Crystal record: Mo6Mn4CoPd (I4/mmm)

Mo6Mn4CoPd was derived from V3Mn2Co (P4/mmm) by replacing 50% of the Co by Pd in an ordered pattern, then replacing V by Mo.

The geometry is from r2SCAN (500 eV cutoff) under symmetry constraints. Values from PBEsol and the machine-learned potential PET-OMat-S follow a separate relaxation.

Computing times, on virtual CPUs of a shared AMD EPYC server
Method | k-points | One run
r2SCAN | 8×8×8 | 97 s on 1 CPU
PBEsol | 8×8×8 | 56 s on 1 CPU
r2SCAN (second run) | 8×8×8 | 1.7 min on 1 CPU
PET-OMat-S | n/a | under 1 s on 1 CPU
One run is the wall time to compute the 12-atom cell from scratch, at fixed geometry with those k-points, plus any analysis of its bands, orbitals and charges, which differs between methods.

A machine-learned potential finds that this structure, once disturbed, distorts and gains at least 28 meV per atom. The properties listed below are for a state with no moment on Co or Mn. The formation energy's elemental references include antiferromagnetic fcc Mn. The density of states is a broadened average over interpolated bands, and can be 20% or more from the value at the Fermi level itself.

data_Mo6Mn4CoPd
_symmetry_space_group_name_H-M 'I4/mmm'
_symmetry_Int_Tables_number 139
_cell_length_a 4
_cell_length_b 4
_cell_length_c 20.249
_cell_angle_alpha 90
_cell_angle_beta 90
_cell_angle_gamma 90
loop_
_atom_site_label
_atom_site_fract_x
_atom_site_fract_y
_atom_site_fract_z
Mo1 0 0.5 0.25
Mo2 0 0.5 0.093
Mn1 0 0 0.3229
Mn2 0 0 0.1787
Pd1 0 0 0.5
Co1 0 0 0

At 0 K, r2SCAN finds no imaginary vibration at the zone centre, though PET-OMat-S finds it unstable, with imaginary vibration in a supercell of 48 atoms (down to 46i cm⁻¹). In r2SCAN it is unstable against its elements.

Method | Formation energy (eV/atom) | Volume per atom (Å³) | Bulk modulus (GPa) | Density of states within 0.4 eV of E_F (states/eV per atom)
r2SCAN | 0.324 | 13.50 | n/a | 0.81
PBEsol | 0.133 | 13.27 | 269 | 0.98
PET-OMat-S | 0.139 | 13.70 | 236 | n/a

It has no band gap in r2SCAN, and the states at the Fermi level are mainly Mo d and Mn d. The hybrid HISS in a DFT program has no result, as its electronic state failed the program's own checks. The hybrid HSE06 in a DFT program has no result, as its electronic state failed the program's own checks.